Sr3STe2 (P-3m1)

The starting structure is a calculated one from the Open Quantum Materials Database.

VASP relaxed the cell in r2SCAN, with PBE PAW potentials (S, Sr_sv, Te), a 520 eV cutoff, Gaussian smearing of 0.02 eV. That geometry also served for G0W0@LDA (ABINIT).

Computing times, on virtual CPUs of a shared Intel Xeon server
Method | k-points | One run
r2SCAN (VASP) | 7×7×2 | not given
GLLB-SC (GPAW) | 7×7×2 | 74 s on 2 CPUs
mTASK (VASP) | 7×7×2 | not given
HSE06 (VASP) | 4×4×1 | not given
M08-HX (VASP) | 4×4×1 | not given
G0W0@LDA (ABINIT) | 3×3×1 | not given
evGW0@r2SCAN (VASP) | 4×4×1 | not given
One run is the wall time to compute the 6-atom cell from scratch, at fixed geometry with those k-points, plus any analysis of its bands, orbitals and charges, which differs between methods.

The G0W0@LDA k-mesh misses a band edge, which was reached by a step of 0.41 eV along the r2SCAN bands. Spin-orbit coupling is left out of the gap, though the crystal holds Te. The formation energy's elemental references include the S8 molecule. A mobility here is the drift mobility that phonons alone allow, with no impurities, defects or alloy disorder; a Hall mobility can be 0.6 to 2 times that. It is from the Boltzmann equation at the r2SCAN geometry, with bands fitted to a separate HSE06 run and spin–orbit coupling added. The phonons and couplings are PBEsol's, as the program for them takes no meta-GGA. The phonons are adjusted to match the speeds of sound and zone-centre vibrations of r2SCAN (VASP), and PBEsol's permittivity is lowered by a rule tuned to measured ones. In tests with r2SCAN the mobility was 0.7 to 1.2 times the highest measured one for the purest crystals (Si, Ge, GaAs and InP). Across 33 crystals this ratio was typically 1.3, as it was with PBEsol, and between 0.8 and 5 in four cases out of five. A change of under about 10% can be numerical.

Property | r2SCAN | G0W0@LDA
Band gap (eV) | 2.07 | 2.78
Formation energy (eV/atom) | −2.146 | n/a
Volume per atom (Å³) | 34.15 | n/a
Electron mobility at 300 K (mean over directions), in cm²/(V s) | 57.0 | n/a

In r2SCAN the gap is indirect; the valence edge is mainly Te p; the conduction edge is mainly Sr d. The self-consistent evGW0@r2SCAN in the program VASP gives a band gap of 3.21 eV. M08-HX typically makes a semiconductor's gap 2.1 eV too wide. The hybrid M08-HX in the program VASP disagrees on the band gap, giving 4.36 eV. GLLB-SC in the program GPAW disagrees on the band gap, giving 3.48 eV.

At 0 K, r2SCAN finds no imaginary vibration at the zone centre.

The crystal is trigonal, P-3m1 (No. 164), with a = 4.578 Å, c = 11.290 Å. Its sites are S 1b (0, 0, 1/2); Sr 1a (0, 0, 0), 2d (1/3, 2/3, 0.3535); Te 2d (2/3, 1/3, 0.1766).